Relaxed structures: Ag6InSn

In Ag6InSn, one Sn atom in 4 was replaced by Al, Zn or As. All runs used one cell of 32 atoms, in which the atoms and the lattice relaxed.

Ag6InSn (P4/mmm), relaxed in PBE (VASP):
{"group": "P4/mmm", "cell": {"a": 4.263, "c": 8.447}, "sites": [["Ag", "1c", 0.5, 0.5, 0], ["Ag", "1d", 0.5, 0.5, 0.5], ["Ag", "4i", 0, 0.5, 0.252], ["In", "1b", 0, 0, 0.5], ["Sn", "1a", 0, 0, 0]]}

Al substituting for Sn in Ag6InSn (P4/mmm), 1 in 4, relaxed in PBE (VASP):
{"group": "I4/mmm", "cell": {"a": 8.466, "c": 16.89}, "sites": [["Ag", "8f", 0.25, 0.25, 0.25], ["Ag", "8h", 0.2442, 0.2442, 0], ["Ag", "16n", 0, 0.2441, 0.1232], ["Ag", "16n", 0, 0.2512, 0.3747], ["Al", "2a", 0, 0, 0], ["In", "4d", 0, 0.5, 0.25], ["In", "4e", 0, 0, 0.2504], ["Sn", "2b", 0, 0, 0.5], ["Sn", "4c", 0, 0.5, 0]]}

Zn substituting for Sn in Ag6InSn (P4/mmm), 1 in 4, relaxed in PBE (VASP):
{"group": "I4/mmm", "cell": {"a": 8.466, "c": 16.899}, "sites": [["Ag", "8f", 0.25, 0.25, 0.25], ["Ag", "8h", 0.246, 0.246, 0], ["Ag", "16n", 0, 0.2449, 0.123], ["Ag", "16n", 0, 0.2505, 0.374], ["In", "4d", 0, 0.5, 0.25], ["In", "4e", 0, 0, 0.2489], ["Sn", "2b", 0, 0, 0.5], ["Sn", "4c", 0, 0.5, 0], ["Zn", "2a", 0, 0, 0]]}

As substituting for Sn in Ag6InSn (P4/mmm), 1 in 4, relaxed in PBE (VASP):
{"group": "I4/mmm", "cell": {"a": 8.504, "c": 16.843}, "sites": [["Ag", "8f", 0.25, 0.25, 0.25], ["Ag", "8h", 0.2473, 0.2473, 0], ["Ag", "16n", 0, 0.2485, 0.125], ["Ag", "16n", 0, 0.2499, 0.3744], ["As", "2a", 0, 0, 0], ["In", "4d", 0, 0.5, 0.25], ["In", "4e", 0, 0, 0.2497], ["Sn", "2b", 0, 0, 0.5], ["Sn", "4c", 0, 0.5, 0]]}
